Crystal record: SrPdP2O6 (R3)

SrPdP2O6 was derived from SrPdBi2O6 (R3) by replacing Bi by P.

VASP relaxed the cell in r2SCAN, with PBE PAW potentials (O, P, Sr_sv, Pd), a 520 eV cutoff, Gaussian smearing of 0.02 eV. That geometry also served for the hybrid HSE06 (VASP). A copy was also relaxed with PBEsol (VASP).

Computing times, on virtual CPUs of a shared Intel Xeon server
Method | k-points | One run
r2SCAN (VASP) | 5×5×5 | 3.6 min on 1 CPU
PBEsol (VASP) | 5×5×5 | 1.8 min on 1 CPU
rSCAN (VASP) | 5×5×5 | 4.6 min on 1 CPU
DD-PBE0 (VASP) | 3×3×3 | 2.5 min on 8 CPUs
HSE06 (VASP) | 3×3×3 | 3.1 min on 8 CPUs
One run is the wall time to compute the 10-atom cell from scratch, at fixed geometry with those k-points, plus any analysis of its bands, orbitals and charges, which differs between methods. One run of DD-PBE0 (VASP) leaves out the run for its permittivity. Semilocal runs correct the energies, forces and stresses of HSE06 (VASP) for a coarse k-mesh, and a single run's time leaves them out.

An atom moved by 1.6 Å as the cell relaxed, so its bonds may not be those that it was built with. A machine-learned potential finds that this structure, once disturbed, distorts and gains at least 201 meV per atom. The formation energy's elemental references include orthorhombic P. The HSE06 k-mesh is coarse, which can put its gap about 0.05 eV off.

data_SrPdP2O6
_symmetry_space_group_name_H-M 'R3'
_symmetry_Int_Tables_number 146
_cell_length_a 5.932
_cell_length_b 5.932
_cell_length_c 15.703
_cell_angle_alpha 90
_cell_angle_beta 90
_cell_angle_gamma 120
loop_
_atom_site_label
_atom_site_fract_x
_atom_site_fract_y
_atom_site_fract_z
O1 0.0699 0.6368 0.3207
O2 0.2593 0.0211 0.1608
Sr1 0 0 0.9143
Pd1 0 0 0.4917
P1 0 0 0.1619
P2 0 0 0.633

At 0 K, r2SCAN finds it unstable against strain.

Property | r2SCAN | HSE06 | PBEsol
Band gap (eV) | 1.13 | 2.51 | 0.75
Formation energy (eV/atom) | −2.066 | n/a | −1.912
Volume per atom (Å³) | 15.95 | n/a | 16.09
Harmonic-mean electron mass (m_e) | 0.681 | 0.673 | 0.650

In r2SCAN the gap is indirect; the valence edge is mainly Pd d. The machine-learned potential MACE-MPA-0 disagrees on the volume per atom, giving 19.66 Å³. The hybrid DD-PBE0 in the program VASP disagrees on the band gap, giving 3.79 eV. Local-orbital LDA in the program SIESTA has no result, as its relaxation didn't settle in 14 steps.